Relaxed structures: Ti2WP2

In Ti2WP2, a fraction x of the W atoms was replaced by Mo. Every composition used one cell of 10 atoms with 2 of these sites, and the atoms and the lattice relaxed.

Ti2WP2 (P4/mbm), relaxed in r2SCAN (our DFT code):
{"group": "P4/mbm", "cell": {"a": 6.402, "c": 3.433}, "sites": [["P", "4h", 0.1405, 0.3595, 0.5], ["Ti", "4g", 0.1588, 0.6588, 0], ["W", "2b", 0, 0, 0.5]]}

Ti2WP2 (P4/mbm), relaxed in BLYP (VASP):
{"group": "P4/mbm", "cell": {"a": 6.575, "c": 3.476}, "sites": [["P", "4h", 0.1471, 0.3529, 0.5], ["Ti", "4g", 0.1545, 0.6545, 0], ["W", "2b", 0, 0, 0.5]]}

Ti2WP2 (P4/mbm), relaxed in r2SCAN-L (VASP):
{"group": "P4/mbm", "cell": {"a": 6.449, "c": 3.416}, "sites": [["P", "4h", 0.1431, 0.3569, 0.5], ["Ti", "4g", 0.157, 0.657, 0], ["W", "2b", 0, 0, 0.5]]}

Ti2WP2 (P4/mbm), relaxed in LDA (SIESTA):
{"group": "P4/mbm", "cell": {"a": 6.334, "c": 3.379}, "sites": [["P", "4h", 0.1387, 0.3613, 0.5], ["Ti", "4g", 0.1607, 0.6607, 0], ["W", "2b", 0, 0, 0.5]]}

Ti4MoWP4 (P4/m), relaxed in PBEsol (our DFT code):
{"group": "P4/m", "cell": {"a": 6.356, "c": 3.407}, "sites": [["Mo", "1b", 0, 0, 0.5], ["P", "4k", 0.1378, 0.3609, 0.5], ["Ti", "4j", 0.1618, 0.6596, 0], ["W", "1d", 0.5, 0.5, 0.5]]}

Ti4MoWP4 (P4/m), relaxed in BLYP (VASP):
{"group": "P4/m", "cell": {"a": 6.569, "c": 3.484}, "sites": [["Mo", "1b", 0, 0, 0.5], ["P", "4k", 0.1462, 0.3531, 0.5], ["Ti", "4j", 0.1562, 0.6538, 0], ["W", "1d", 0.5, 0.5, 0.5]]}

Ti4MoWP4 (P4/m), relaxed in r2SCAN-L (VASP):
{"group": "P4/m", "cell": {"a": 6.444, "c": 3.424}, "sites": [["Mo", "1b", 0, 0, 0.5], ["P", "4k", 0.1421, 0.357, 0.5], ["Ti", "4j", 0.1586, 0.6563, 0], ["W", "1d", 0.5, 0.5, 0.5]]}

Ti4MoWP4 (P4/m), relaxed in HSE06 (our DFT code):
{"group": "P4/m", "cell": {"a": 6.363, "c": 3.421}, "sites": [["Mo", "1b", 0, 0, 0.5], ["P", "4k", 0.1389, 0.36, 0.5], ["Ti", "4j", 0.1598, 0.6581, 0], ["W", "1d", 0.5, 0.5, 0.5]]}

Ti4MoWP4 (P4/m), relaxed in LDA (SIESTA):
{"group": "P4/m", "cell": {"a": 6.329, "c": 3.386}, "sites": [["Mo", "1b", 0, 0, 0.5], ["P", "4k", 0.1377, 0.3612, 0.5], ["Ti", "4j", 0.1622, 0.6601, 0], ["W", "1d", 0.5, 0.5, 0.5]]}

Ti2MoP2 (P4/mbm), relaxed in PBEsol (our DFT code):
{"group": "P4/mbm", "cell": {"a": 6.348, "c": 3.415}, "sites": [["Mo", "2b", 0, 0, 0.5], ["P", "4h", 0.138, 0.362, 0.5], ["Ti", "4g", 0.1613, 0.6613, 0]]}

Ti2MoP2 (P4/mbm), relaxed in BLYP (VASP):
{"group": "P4/mbm", "cell": {"a": 6.564, "c": 3.492}, "sites": [["Mo", "2b", 0, 0, 0.5], ["P", "4h", 0.146, 0.354, 0.5], ["Ti", "4g", 0.1555, 0.6555, 0]]}

Ti2MoP2 (P4/mbm), relaxed in r2SCAN-L (VASP):
{"group": "P4/mbm", "cell": {"a": 6.44, "c": 3.432}, "sites": [["Mo", "2b", 0, 0, 0.5], ["P", "4h", 0.1419, 0.3581, 0.5], ["Ti", "4g", 0.158, 0.658, 0]]}

Ti2MoP2 (P4/mbm), relaxed in HSE06 (our DFT code):
{"group": "P4/mbm", "cell": {"a": 6.354, "c": 3.43}, "sites": [["Mo", "2b", 0, 0, 0.5], ["P", "4h", 0.139, 0.361, 0.5], ["Ti", "4g", 0.1595, 0.6595, 0]]}

Ti2MoP2 (P4/mbm), relaxed in LDA (SIESTA):
{"group": "P4/mbm", "cell": {"a": 6.324, "c": 3.394}, "sites": [["Mo", "2b", 0, 0, 0.5], ["P", "4h", 0.1378, 0.3622, 0.5], ["Ti", "4g", 0.1616, 0.6616, 0]]}
